VNi5 (F-43m)

This crystal was modelled from TaNi5 (F-43m) by replacing Ta by V.

Our DFT code relaxed the cell in r2SCAN, with our DFT code's soft PAW datasets, plane waves to 500 eV, Gaussian smearing of 0.1 eV. A copy was also relaxed with the hybrid HSE06 (our DFT code) and PBEsol (our DFT code).

Computing times, on virtual CPUs of a shared Intel Xeon server
Method | k-points | One run
r2SCAN (our DFT code) | 10×10×10 | 2.8 min on 1 CPU
r2SCAN (VASP) | 10×10×10 | not given
PBEsol (our DFT code) | 10×10×10 | 84 s on 1 CPU
r2SCAN (our DFT code, second run) | 10×10×10 | 2 min on 1 CPU
HSE06 (our DFT code) | 8×8×8 | 2.9 min on 6 CPUs
RPA@r2SCAN (VASP) | n/a | not given
One run is the wall time to compute the 6-atom cell from scratch, at fixed geometry with those k-points, plus any analysis of its bands, orbitals and charges, which differs between methods. The RPA's time for a cell covers about twenty starts of its program, on the primitive cell and several k-meshes, which count as one run.

A machine-learned potential finds that this structure, once disturbed, distorts and gains at least 115 meV per atom. The properties listed below are for a state with no moment on Ni. HSE06 tends to make a metal's bands too wide and its moments too large, so a GGA is often nearer to measurement. The density of states is a broadened average over interpolated bands, and can be 20% or more from the value at the Fermi level itself.

Method | Formation energy (eV/atom) | Volume per atom (Å³) | Density of states at E_F (states/eV per atom)
r2SCAN | 0.005 | 11.05 | 0.77
HSE06 | 0.175 | 10.99 | 0.50
PBEsol | −0.043 | 10.97 | 0.82

It has no band gap in r2SCAN, and the states at the Fermi level are mainly Ni d. It has none in HSE06 either.

At 0 K, the machine-learned potential SevenNet-l3i5 finds it unstable, with imaginary vibration at the zone centre (down to 86i cm⁻¹). The RPA's numerical error is about 5 meV per atom in a crystal with a clear gap and 15 in one without, or at times three times that, so it doesn't resolve smaller differences. Its formation energies count from magnetic elements whose own energies can be 0.1 to 0.2 eV per atom off. In RPA@r2SCAN (VASP), at the r2SCAN geometry, this crystal's formation energy from the elements is 0.007 eV/atom.

data_VNi5
_symmetry_space_group_name_H-M 'F-43m'
_symmetry_Int_Tables_number 216
_cell_length_a 6.424
_cell_length_b 6.424
_cell_length_c 6.424
_cell_angle_alpha 90
_cell_angle_beta 90
_cell_angle_gamma 90
loop_
_atom_site_label
_atom_site_fract_x
_atom_site_fract_y
_atom_site_fract_z
Ni1 0.25 0.25 0.25
Ni2 0.1248 0.1248 0.6248
V1 0 0 0